Relaxed structures: ZrNi4Zn

One point defect at a time was put into ZrNi4Zn: Ni vacancy; Zn-on-Ni antisite; Zr vacancy. The perfect cell has 24 atoms. Its lattice was held, and the atoms relaxed.

A neutral Zn-on-Ni antisite in ZrNi4Zn (F-43m), 24-atom cell, relaxed in PBEsol (Quantum ESPRESSO):
{"group": "R3m", "cell": {"a": 9.448, "c": 11.572}, "sites": [["Ni", "9b", 0.0017, 0.5008, 0.6241], ["Ni", "9b", 0.0845, 0.1689, 0.791], ["Ni", "9b", 0.167, 0.0835, 0.4579], ["Ni", "18c", 0.0841, 0.4164, 0.7923], ["Zn", "3a", 0, 0, 0.2471], ["Zn", "3a", 0, 0, 0.6239], ["Zn", "9b", 0.1687, 0.3374, 0.5837], ["Zr", "3a", 0, 0, 0.0001], ["Zr", "9b", 0.0079, 0.504, 0.0016]]}
